Relaxed structures: MoSeTe

Biaxial strain was applied to a sheet of MoSeTe in its plane. Positive strain is tensile. Only the atoms relaxed in the strained cells.

A sheet of MoSeTe, +0.5% biaxial strain in its plane, relaxed in PBE (GPAW):
3
Lattice="3.4483 0 0 -1.7242 2.9863 0 0 0 16.4973" pbc="T T F"
Te 1.724 0.995 6.517
Mo 0 1.991 8.372
Se 1.724 0.995 9.983

A sheet of MoSeTe, +1% biaxial strain in its plane, relaxed in PBE (GPAW):
3
Lattice="3.4655 0 0 -1.7327 3.0012 0 0 0 16.4973" pbc="T T F"
Te 1.733 1 6.523
Mo 0 2.001 8.371
Se 1.733 1 9.977

A sheet of MoSeTe, +1.5% biaxial strain in its plane, relaxed in PBE (GPAW):
3
Lattice="3.4826 0 0 -1.7413 3.016 0 0 0 16.4973" pbc="T T F"
Te 1.741 1.005 6.529
Mo 0 2.011 8.371
Se 1.741 1.005 9.971
